SnZr3SSe7 (P3m1)

This crystal was derived from HfZr3SSe7 (P3m1; itself made from ZrSe2 by substitution) by replacing Hf by Sn.

PBE+D3(BJ): plane-wave DFT (our DFT code), gave the structure
HSE06@PBE: hybrid DFT (GPAW), at the PBE+D3(BJ) geometry
PET-OMat-S+D3(BJ): machine-learned potential, relaxed for itself
GLLB-SC: DFT with a model potential (GPAW), at the PBE+D3(BJ) geometry

Computing times, on virtual CPUs of a shared Intel Xeon (Granite Rapids) server
Method | k-points | One run
PBE+D3(BJ) (our DFT code) | 10×10×1 | not given
GLLB-SC (GPAW) | 10×10×1 | 5.3 min on 2 CPUs
HSE06@PBE (GPAW) | 6×6×1 | 4.3 min on 4 CPUs
PET-OMat-S+D3(BJ) | n/a | 1 s on 1 CPU
One run is the wall time to compute the 12-atom cell from scratch, at fixed geometry with those k-points, plus any analysis of its bands, orbitals and charges, which differs between methods.

The formation energy's elemental references include the S8 molecule.

The crystal is trigonal (P3m1). Its primitive cell in extended XYZ format, in Å:
12
Lattice="3.7485 0 0 -1.8742 3.2463 0 0 0 24.0317" pbc="T T T"
S 0 2.164 1.517
Se 1.874 1.082 4.358
Se 1.874 1.082 10.385
Se 0 2.164 7.542
Se 1.874 1.082 16.439
Se 0 2.164 13.572
Se 1.874 1.082 22.551
Se 0 2.164 19.681
Zr 0 0 0.143
Zr 0 0 5.949
Zr 0 0 11.977
Sn 0 0 18.06

Sn has 6 Se at 2.70 Å.

Property | Method and value
Band gap (eV) | PBE+D3(BJ) gives 0.19, HSE06@PBE gives 0.99, GLLB-SC gives 0.84
Formation energy (eV/atom) | PBE+D3(BJ) gives −1.139, PET-OMat-S+D3(BJ) gives −1.141
Volume per atom (Å³) | PBE+D3(BJ) gives 24.37, PET-OMat-S+D3(BJ) gives 24.45
Bulk modulus (GPa) | PET-OMat-S+D3(BJ) gives 38
Harmonic-mean electron mass (m_e) | GLLB-SC gives 0.475
Harmonic-mean hole mass (m_e) | GLLB-SC gives 0.34

At 0 K, PET-OMat-S+D3(BJ) finds no imaginary vibration in a supercell of 48 atoms.